Relaxed structures: NiAl3

Films of NiAl3 with (010) faces were cut to different thicknesses. Each has the bulk's composition, and bare surfaces. Indices refer to the conventional cell of the ordered crystal (C2/m). On the cubic axes of the simpler crystal in which Al and Ni aren't told apart, (010) is of the type {110}. The in-plane lattice was held at the bulk's, and all atoms relaxed.

NiAl3 (C2/m), relaxed in PBEsol (Quantum ESPRESSO):
{"group": "C2/m", "cell": {"a": 8.827, "b": 2.798, "c": 4.599, "beta": 101.94}, "sites": [["Al", "2d", 0, 0.5, 0.5], ["Al", "4i", 0.235, 0.5, 0.2356], ["Ni", "2a", 0, 0, 0]]}

NiAl3 (C2/m), relaxed in LDA (CP2K):
{"group": "C2/m", "cell": {"a": 8.644, "b": 2.763, "c": 4.552, "beta": 101.83}, "sites": [["Al", "2d", 0, 0.5, 0.5], ["Al", "4i", 0.2359, 0.5, 0.2356], ["Ni", "2a", 0, 0, 0]]}

The (010) surface of NiAl3 (C2/m), 4.2 Å film, relaxed in PBEsol (Quantum ESPRESSO):
12
Lattice="4.6014 0.0318 0 -1.8929 8.6297 0 0 0 15.778" pbc="T T F"
Al 0.665 2.138 6.387
Al 2.043 6.524 6.387
Al 2.301 0.016 6.506
Ni -0.946 4.315 6.671
Ni 0 0 7.889
Al 3.08 2.285 7.889
Al 1.354 4.331 7.889
Al -0.372 6.377 7.889
Ni -0.946 4.315 9.107
Al 2.301 0.016 9.272
Al 0.665 2.138 9.391
Al 2.043 6.524 9.391

The (010) surface of NiAl3 (C2/m), 4.2 Å film, relaxed in LDA (CP2K):
12
Lattice="4.5516 0.0425 0 -1.851 8.444 0 0 0 15.778" pbc="T T F"
Al 0.653 2.109 6.397
Al 2.047 6.378 6.397
Al 2.276 0.021 6.518
Ni -0.926 4.222 6.703
Ni 0 0 7.889
Al 3.053 2.228 7.889
Al 1.35 4.243 7.889
Al -0.352 6.259 7.889
Ni -0.926 4.222 9.075
Al 2.276 0.021 9.26
Al 0.653 2.109 9.381
Al 2.047 6.378 9.381

The (010) surface of NiAl3 (C2/m), 5.6 Å film, relaxed in PBEsol (Quantum ESPRESSO):
16
Lattice="4.6014 0.0318 0 -1.8929 8.6297 0 0 0 17.167" pbc="T T F"
Al 0.599 2.119 6.389
Al 2.11 6.542 6.389
Al 2.301 0.016 6.578
Ni -0.946 4.315 6.745
Al 1.354 4.331 7.736
Ni 0 0 7.78
Al 3.025 2.292 7.857
Al -0.316 6.369 7.857
Al 0.63 2.054 9.31
Al 2.078 6.607 9.31
Al 2.301 0.016 9.431
Ni -0.946 4.315 9.387
Ni 0 0 10.422
Al 1.354 4.331 10.589
Al 3.056 2.227 10.778
Al -0.348 6.434 10.778

The (010) surface of NiAl3 (C2/m), 5.6 Å film, relaxed in LDA (CP2K):
16
Lattice="4.5516 0.0425 0 -1.851 8.444 0 0 0 17.167" pbc="T T F"
Al 0.589 2.086 6.404
Al 2.112 6.401 6.404
Al 2.276 0.021 6.594
Ni -0.926 4.222 6.794
Al 1.35 4.243 7.744
Ni 0 0 7.806
Al 3 2.238 7.873
Al -0.299 6.249 7.873
Al 0.626 2.027 9.294
Al 2.075 6.46 9.294
Al 2.276 0.021 9.423
Ni -0.926 4.222 9.361
Ni 0 0 10.373
Al 1.35 4.243 10.573
Al 3.037 2.179 10.763
Al -0.337 6.308 10.763

The (010) surface of NiAl3 (C2/m), 6.9 Å film, relaxed in PBEsol (Quantum ESPRESSO):
20
Lattice="4.6014 0.0318 0 -1.8929 8.6297 0 0 0 18.5559" pbc="T T F"
Al 0.591 2.158 6.398
Al 2.118 6.503 6.398
Al 2.301 0.016 6.549
Ni -0.946 4.315 6.794
Ni 0 0 7.785
Al 1.354 4.331 7.805
Al 3.012 2.283 7.85
Al -0.304 6.378 7.85
Al 2.301 0.016 9.278
Al 0.617 2.013 9.278
Ni -0.946 4.315 9.278
Al 2.091 6.649 9.278
Al 3.012 2.283 10.706
Al -0.304 6.378 10.706
Ni 0 0 10.771
Al 1.354 4.331 10.751
Ni -0.946 4.315 11.762
Al 2.301 0.016 12.007
Al 0.591 2.158 12.158
Al 2.118 6.503 12.158

The (010) surface of NiAl3 (C2/m), 6.9 Å film, relaxed in LDA (CP2K):
20
Lattice="4.5516 0.0425 0 -1.851 8.444 0 0 0 18.5559" pbc="T T F"
Al 0.583 2.118 6.417
Al 2.118 6.368 6.417
Al 2.276 0.021 6.566
Ni -0.926 4.222 6.842
Al 1.35 4.243 7.817
Ni 0 0 7.855
Al 2.987 2.229 7.867
Al -0.286 6.257 7.867
Al 2.276 0.021 9.278
Al 0.612 1.989 9.278
Ni -0.926 4.222 9.278
Al 2.089 6.497 9.278
Ni 0 0 10.701
Al 2.987 2.229 10.689
Al 1.35 4.243 10.739
Al -0.286 6.257 10.689
Ni -0.926 4.222 11.714
Al 2.276 0.021 11.99
Al 0.583 2.118 12.139
Al 2.118 6.368 12.139

The (010) surface of NiAl3 (C2/m), 8.3 Å film, relaxed in PBEsol (Quantum ESPRESSO):
24
Lattice="4.6014 0.0318 0 -1.8929 8.6297 0 0 0 19.9449" pbc="T T F"
Al 0.602 2.127 6.377
Al 2.107 6.534 6.377
Al 2.301 0.016 6.544
Ni -0.946 4.315 6.78
Al 1.354 4.331 7.733
Al 3.026 2.281 7.827
Al -0.317 6.381 7.827
Ni 0 0 7.913
Al 2.301 0.016 9.332
Al 0.64 2.046 9.262
Ni -0.946 4.315 9.322
Al 2.068 6.616 9.262
Ni 0 0 10.623
Al 1.354 4.331 10.613
Al 3.015 2.301 10.683
Al -0.306 6.361 10.683
Ni -0.946 4.315 12.032
Al 0.629 2.066 12.118
Al 2.079 6.596 12.118
Al 2.301 0.016 12.212
Ni 0 0 13.165
Al 1.354 4.331 13.401
Al 3.053 2.219 13.568
Al -0.345 6.442 13.568

The (010) surface of NiAl3 (C2/m), 8.3 Å film, relaxed in LDA (CP2K):
24
Lattice="4.5516 0.0425 0 -1.851 8.444 0 0 0 19.9449" pbc="T T F"
Al 0.59 2.091 6.414
Al 2.111 6.395 6.414
Al 2.276 0.021 6.575
Ni -0.926 4.222 6.847
Al 1.35 4.243 7.755
Al 2.998 2.227 7.86
Al -0.298 6.259 7.86
Ni 0 0 7.965
Al 2.276 0.021 9.339
Al 0.634 2.014 9.269
Ni -0.926 4.222 9.339
Al 2.067 6.473 9.269
Ni 0 0 10.606
Al 1.35 4.243 10.606
Al 2.992 2.251 10.676
Al -0.291 6.236 10.676
Ni -0.926 4.222 11.98
Al 0.628 2.037 12.085
Al 2.073 6.449 12.085
Al 2.276 0.021 12.19
Ni 0 0 13.098
Al 1.35 4.243 13.37
Al 3.037 2.174 13.531
Al -0.336 6.313 13.531
